Relaxed structures: Y2Ni8GaAl

In Y2Ni8GaAl, every Ni atom was replaced by Co, Pd or Pt. Each began in the structure of Y2Ni8GaAl, and the atoms and the lattice relaxed within its symmetry.

Y2Pt8GaAl (Cmmm), held on the lattice of Y2Ni8GaAl, relaxed in PBEsol:
{"group": "Cmmm", "cell": {"a": 4.931, "b": 8.352, "c": 7.931}, "sites": [["Al", "2d", 0, 0, 0.5], ["Ga", "2a", 0, 0, 0], ["Pt", "4e", 0.25, 0.25, 0], ["Pt", "4f", 0.25, 0.25, 0.5], ["Pt", "8n", 0, 0.1573, 0.2511], ["Y", "4l", 0, 0.5, 0.2486]]}
